Relaxed structures: InGaAl2O6

In InGaAl2O6, one Al atom in 8 (site 2 of 2) was replaced by Mg, Ge or Sn. All runs used one cell of 40 atoms, in which the atoms and the lattice relaxed.

Ge substituting for Al (site 2 of 2) in InGaAl2O6 (R3), 1 in 8, relaxed in PBE (VASP):
{"group": "R3", "cell": {"a": 10.242, "c": 13.628}, "sites": [["Al", "3a", 0, 0, 0.141], ["Al", "9b", 0.0013, 0.5004, 0.3517], ["Al", "9b", 0.1661, 0.8297, 0.4791], ["Ga", "3a", 0, 0, 0.6472], ["Ga", "9b", 0.0057, 0.5031, 0.6483], ["Ge", "3a", 0, 0, 0.3536], ["In", "3a", 0, 0, 0.8613], ["In", "9b", 0.0008, 0.4995, 0.8648], ["O", "9b", 0.0042, 0.1673, 0.0794], ["O", "9b", 0.0045, 0.6685, 0.0795], ["O", "9b", 0.0352, 0.8496, 0.5838], ["O", "9b", 0.0359, 0.3503, 0.5848], ["O", "9b", 0.1505, 0.1308, 0.2506], ["O", "9b", 0.1517, 0.6864, 0.5838], ["O", "9b", 0.1589, 0.4916, 0.0803], ["O", "9b", 0.1654, 0.0036, 0.7463]]}

Sn substituting for Al (site 2 of 2) in InGaAl2O6 (R3), 1 in 8, relaxed in PBE (VASP):
{"group": "R3", "cell": {"a": 10.303, "c": 13.683}, "sites": [["Al", "3a", 0, 0, 0.1393], ["Al", "9b", 0.0021, 0.5015, 0.3519], ["Al", "9b", 0.1693, 0.8287, 0.4801], ["Ga", "3a", 0, 0, 0.6471], ["Ga", "9b", 0.01, 0.5041, 0.6475], ["In", "3a", 0, 0, 0.8609], ["In", "9b", 0.0024, 0.5004, 0.8649], ["O", "9b", 0.0035, 0.1655, 0.0782], ["O", "9b", 0.0047, 0.667, 0.0789], ["O", "9b", 0.0341, 0.8491, 0.5831], ["O", "9b", 0.0365, 0.3496, 0.5855], ["O", "9b", 0.1443, 0.476, 0.0828], ["O", "9b", 0.1531, 0.6875, 0.5837], ["O", "9b", 0.1564, 0.1326, 0.2472], ["O", "9b", 0.162, 0.0011, 0.7468], ["Sn", "3a", 0, 0, 0.3615]]}
